Relaxed structures: Ti4CrMoCo2

In Ti4CrMoCo2, every Co atom was replaced by Fe, Ni or Pt. Each began in the structure of Ti4CrMoCo2, and the atoms and the lattice relaxed within its symmetry.

Ti4CrMoCo2 (P4/mmm), spin-polarized, relaxed in r2SCAN (our DFT code):
{"group": "P4/mmm", "cell": {"a": 4.318, "c": 6.149}, "sites": [["Co", "1b", 0, 0, 0.5], ["Co", "1d", 0.5, 0.5, 0.5], ["Cr", "1a", 0, 0, 0], ["Mo", "1c", 0.5, 0.5, 0], ["Ti", "4i", 0, 0.5, 0.2583]]}

Ti4CrMoCo2 (P4/mmm), spin-polarized, relaxed in PBEsol (our DFT code):
{"group": "P4/mmm", "cell": {"a": 4.242, "c": 6.007}, "sites": [["Co", "1b", 0, 0, 0.5], ["Co", "1d", 0.5, 0.5, 0.5], ["Cr", "1a", 0, 0, 0], ["Mo", "1c", 0.5, 0.5, 0], ["Ti", "4i", 0, 0.5, 0.2546]]}

Ti4CrMoCo2 (P4/mmm), spin-polarized, relaxed in MS-B86bl (VASP):
{"group": "P4/mmm", "cell": {"a": 4.313, "c": 6.131}, "sites": [["Co", "1b", 0, 0, 0.5], ["Co", "1d", 0.5, 0.5, 0.5], ["Cr", "1a", 0, 0, 0], ["Mo", "1c", 0.5, 0.5, 0], ["Ti", "4i", 0, 0.5, 0.258]]}

Ti4CrMoFe2 (P4/mmm), relaxed in PBEsol (our DFT code):
{"group": "P4/mmm", "cell": {"a": 4.205, "c": 6.07}, "sites": [["Cr", "1a", 0, 0, 0], ["Fe", "1b", 0, 0, 0.5], ["Fe", "1d", 0.5, 0.5, 0.5], ["Mo", "1c", 0.5, 0.5, 0], ["Ti", "4i", 0, 0.5, 0.2603]]}

Ti4CrMoFe2 (P4/mmm), relaxed in MS-B86bl (VASP) (doubtful: the cells may be in different spin or electronic states, so their differences needn't come from the stated change):
{"group": "P4/mmm", "cell": {"a": 4.235, "c": 6.157}, "sites": [["Cr", "1a", 0, 0, 0], ["Fe", "1b", 0, 0, 0.5], ["Fe", "1d", 0.5, 0.5, 0.5], ["Mo", "1c", 0.5, 0.5, 0], ["Ti", "4i", 0, 0.5, 0.2614]]}

Ti4CrMoNi2 (P4/mmm), relaxed in PBEsol (our DFT code):
{"group": "P4/mmm", "cell": {"a": 4.304, "c": 5.934}, "sites": [["Cr", "1a", 0, 0, 0], ["Mo", "1c", 0.5, 0.5, 0], ["Ni", "1b", 0, 0, 0.5], ["Ni", "1d", 0.5, 0.5, 0.5], ["Ti", "4i", 0, 0.5, 0.2483]]}

Ti4CrMoNi2 (P4/mmm), relaxed in MS-B86bl (VASP) (doubtful: the cells may be in different spin or electronic states, so their differences needn't come from the stated change):
{"group": "P4/mmm", "cell": {"a": 4.343, "c": 5.992}, "sites": [["Cr", "1a", 0, 0, 0], ["Mo", "1c", 0.5, 0.5, 0], ["Ni", "1b", 0, 0, 0.5], ["Ni", "1d", 0.5, 0.5, 0.5], ["Ti", "4i", 0, 0.5, 0.2485]]}

Ti4CrMoPt2 (P4/mmm), relaxed in PBEsol (our DFT code):
{"group": "P4/mmm", "cell": {"a": 4.395, "c": 6.114}, "sites": [["Cr", "1a", 0, 0, 0], ["Mo", "1c", 0.5, 0.5, 0], ["Pt", "1b", 0, 0, 0.5], ["Pt", "1d", 0.5, 0.5, 0.5], ["Ti", "4i", 0, 0.5, 0.2372]]}

Ti4CrMoPt2 (P4/mmm), relaxed in MS-B86bl (VASP) (doubtful: the cells may be in different spin or electronic states, so their differences needn't come from the stated change):
{"group": "P4/mmm", "cell": {"a": 4.43, "c": 6.157}, "sites": [["Cr", "1a", 0, 0, 0], ["Mo", "1c", 0.5, 0.5, 0], ["Pt", "1b", 0, 0, 0.5], ["Pt", "1d", 0.5, 0.5, 0.5], ["Ti", "4i", 0, 0.5, 0.2386]]}

Ti4CrMoPt2 (P4/mmm), relaxed in HSE06 (our DFT code):
{"group": "P4/mmm", "cell": {"a": 4.398, "c": 6.199}, "sites": [["Cr", "1a", 0, 0, 0], ["Mo", "1c", 0.5, 0.5, 0], ["Pt", "1b", 0, 0, 0.5], ["Pt", "1d", 0.5, 0.5, 0.5], ["Ti", "4i", 0, 0.5, 0.2342]]}

Ti4CrMoPt2 (P4/mmm), held on the lattice of Ti4CrMoCo2, relaxed in r2SCAN (our DFT code) (doubtful: the cells may be in different spin or electronic states, so their differences needn't come from the stated change):
{"group": "P4/mmm", "cell": {"a": 4.318, "c": 6.15}, "sites": [["Cr", "1a", 0, 0, 0], ["Mo", "1c", 0.5, 0.5, 0], ["Pt", "1b", 0, 0, 0.5], ["Pt", "1d", 0.5, 0.5, 0.5], ["Ti", "4i", 0, 0.5, 0.236]]}

Ti4CrMoPt2 (P4/mmm), held on the lattice of Ti4CrMoCo2, relaxed in PBEsol (our DFT code):
{"group": "P4/mmm", "cell": {"a": 4.242, "c": 6.007}, "sites": [["Cr", "1a", 0, 0, 0], ["Mo", "1c", 0.5, 0.5, 0], ["Pt", "1b", 0, 0, 0.5], ["Pt", "1d", 0.5, 0.5, 0.5], ["Ti", "4i", 0, 0.5, 0.2356]]}

Ti4CrMoPt2 (P4/mmm), held on the lattice of Ti4CrMoCo2, relaxed in MS-B86bl (VASP) (doubtful: the cells may be in different spin or electronic states, so their differences needn't come from the stated change):
{"group": "P4/mmm", "cell": {"a": 4.313, "c": 6.131}, "sites": [["Cr", "1a", 0, 0, 0], ["Mo", "1c", 0.5, 0.5, 0], ["Pt", "1b", 0, 0, 0.5], ["Pt", "1d", 0.5, 0.5, 0.5], ["Ti", "4i", 0, 0.5, 0.2372]]}
